Relaxed structures: RuCuAl4

One point defect at a time was put into RuCuAl4: Cu vacancy; Ru vacancy; Al-on-Ru antisite. The perfect cell has 24 atoms. Its lattice was held, and the atoms relaxed.

A neutral Al-on-Ru antisite in RuCuAl4 (R-3m), 24-atom cell, relaxed in PBEsol (VASP):
{"group": "R-3m", "cell": {"a": 8.157, "c": 20.26}, "sites": [["Al", "3a", 0, 0, 0], ["Al", "6c", 0, 0, 0.1304], ["Al", "6c", 0, 0, 0.3755], ["Al", "18h", 0.0038, 0.5019, 0.1245], ["Al", "18h", 0.0179, 0.509, 0.3774], ["Cu", "3b", 0, 0, 0.5], ["Cu", "9d", 0, 0.5, 0.5], ["Ru", "9e", 0, 0.5, 0]]}
